Relaxed structures: Hf3ZrO8

In Hf3ZrO8, one Hf atom in 6 (site 2 of 2) was replaced by V, Nb or La. All runs used one cell of 24 atoms, in which the atoms and the lattice relaxed.

V substituting for Hf (site 2 of 2) in Hf3ZrO8 (Amm2), 1 in 6, spin-polarized, relaxed in PBEsol (VASP):
24
Lattice="0 7.1331 -0.02 7.1118 0 0 -3.5559 3.5808 -5.0667" pbc="T T T"
Zr -1.762 7.129 -5.07
Zr 1.762 7.129 -5.07
O -1.531 5.356 -4.01
O 1.531 5.356 -4.01
O -2.016 8.944 -4.007
O 2.016 8.944 -4.007
O 0 3.432 -3.674
O 3.556 3.821 -3.565
O 3.556 6.916 -3.58
O 0 7.29 -3.644
Hf 0 5.365 -2.566
V 3.556 5.366 -2.559
Hf 0 1.815 -2.542
Hf 3.556 1.784 -2.508
O 2.026 5.366 -1.512
O 5.086 5.366 -1.512
O 1.623 1.759 -1.415
O 5.489 1.759 -1.415
O 3.556 3.301 -1.064
O 0 3.803 -1.107
O 0 6.869 -1.067
O 3.556 7.396 -1.078
Hf 1.797 0.016 -0.008
Hf 5.314 0.016 -0.008

Nb substituting for Hf (site 2 of 2) in Hf3ZrO8 (Amm2), 1 in 6, spin-polarized, relaxed in PBEsol (VASP):
24
Lattice="0 7.1232 0.0035 7.1248 0 0 -3.5624 3.5591 -5.1103" pbc="T T T"
Zr -1.777 7.117 -5.103
Zr 1.777 7.117 -5.103
O -1.884 8.912 -4.055
O 1.884 8.912 -4.055
O -1.677 5.329 -4.049
O 1.677 5.329 -4.049
O 0 3.502 -3.614
O 3.562 3.624 -3.589
O 3.562 7.057 -3.58
O 0 7.176 -3.602
Hf 0 1.782 -2.555
Hf 0 5.338 -2.563
Nb 3.562 5.335 -2.555
Hf 3.562 1.777 -2.545
O 1.724 1.764 -1.5
O 5.4 1.764 -1.5
O 1.847 5.362 -1.522
O 5.278 5.362 -1.522
O 3.562 3.459 -1.07
O 0 3.664 -1.063
O 0 7.019 -1.036
O 3.562 7.231 -1.045
Hf 1.786 0.005 -0.006
Hf 5.339 0.005 -0.006

La substituting for Hf (site 2 of 2) in Hf3ZrO8 (Amm2), 1 in 6, spin-polarized, relaxed in PBEsol (VASP):
24
Lattice="-0.0047 7.2556 -0.0626 7.3208 -0.0048 -0.0842 -3.6016 3.6758 -5.2367" pbc="T T T"
Zr -1.742 7.146 -5.151
Hf 1.825 10.744 -5.217
O 1.939 5.497 -4.515
O -1.356 9.193 -4.477
O -1.733 5.304 -4.134
O 1.724 8.895 -4.142
O 3.689 3.322 -3.964
O 3.904 7.482 -3.88
O 0.451 3.679 -3.558
O -0.165 7.169 -3.595
Hf -0.102 5.372 -2.665
La 3.619 5.43 -2.695
Hf 0.024 9.064 -2.721
Hf 3.519 1.78 -2.588
O 5.442 2.204 -2.13
O 1.559 5.764 -1.638
O 1.807 1.77 -1.488
O 5.668 5.47 -1.439
O 0.068 3.537 -1.08
O 3.604 3.576 -1.067
O 3.694 7.41 -1.091
O -0.24 7.697 -1.06
Zr 5.585 3.599 -0.198
Hf 1.576 7.272 -0.223
